Relaxed structures: Mg14YMn

In Mg14YMn, one Mg atom in 42 (next to 12 Mg) was replaced by Li, Cd or Pb. All runs used one cell of 48 atoms, in which the atoms and the lattice relaxed.

Li substituting for Mg (next to 12 Mg) in Mg14YMn (P-6m2), 1 in 42, spin-polarized, relaxed in PBEsol:
{"group": "P31m", "cell": {"a": 11.075, "c": 10.137}, "sites": [["Li", "1a", 0, 0, 0.2398], ["Mg", "1a", 0, 0, 0.7612], ["Mg", "2b", "1/3", "2/3", 0.2395], ["Mg", "2b", "1/3", "2/3", 0.7599], ["Mg", "3c", 0, 0.4964, 0.7379], ["Mg", "3c", 0, 0.4972, 0.2612], ["Mg", "3c", 0, 0.8296, 0.0034], ["Mg", "3c", 0, 0.8366, 0.4996], ["Mg", "6d", 0.1602, 0.6672, 0.9997], ["Mg", "6d", 0.1622, 0.3317, 0.2611], ["Mg", "6d", 0.1634, 0.3326, 0.7388], ["Mg", "6d", 0.1692, 0.6673, 0.4997], ["Mn", "3c", 0, 0.3323, 0.4994], ["Y", "3c", 0, 0.334, 0.9997]]}

Cd substituting for Mg (next to 12 Mg) in Mg14YMn (P-6m2), 1 in 42, spin-polarized, relaxed in PBEsol:
{"group": "P31m", "cell": {"a": 11.084, "c": 10.114}, "sites": [["Cd", "1a", 0, 0, 0.2432], ["Mg", "1a", 0, 0, 0.7596], ["Mg", "2b", "1/3", "2/3", 0.2396], ["Mg", "2b", "1/3", "2/3", 0.7604], ["Mg", "3c", 0, 0.4969, 0.2614], ["Mg", "3c", 0, 0.4972, 0.7377], ["Mg", "3c", 0, 0.8296, 0.0031], ["Mg", "3c", 0, 0.8368, 0.4988], ["Mg", "6d", 0.1599, 0.6677, 0.0003], ["Mg", "6d", 0.1615, 0.3314, 0.2614], ["Mg", "6d", 0.1631, 0.3329, 0.7383], ["Mg", "6d", 0.1696, 0.6677, 0.4993], ["Mn", "3c", 0, 0.3349, 0.5003], ["Y", "3c", 0, 0.3347, 0.999]]}

Pb substituting for Mg (next to 12 Mg) in Mg14YMn (P-6m2), 1 in 42, spin-polarized, relaxed in PBEsol:
{"group": "P31m", "cell": {"a": 11.116, "c": 10.137}, "sites": [["Mg", "1a", 0, 0, 0.7575], ["Mg", "2b", "1/3", "2/3", 0.2405], ["Mg", "2b", "1/3", "2/3", 0.7606], ["Mg", "3c", 0, 0.4971, 0.261], ["Mg", "3c", 0, 0.4976, 0.7397], ["Mg", "3c", 0, 0.8242, 0.9956], ["Mg", "3c", 0, 0.834, 0.5012], ["Mg", "6d", 0.1603, 0.6666, 0.0007], ["Mg", "6d", 0.1631, 0.3348, 0.738], ["Mg", "6d", 0.1641, 0.3365, 0.2627], ["Mg", "6d", 0.1686, 0.6646, 0.5006], ["Mn", "3c", 0, 0.3346, 0.5007], ["Pb", "1a", 0, 0, 0.234], ["Y", "3c", 0, 0.3336, 0.9997]]}
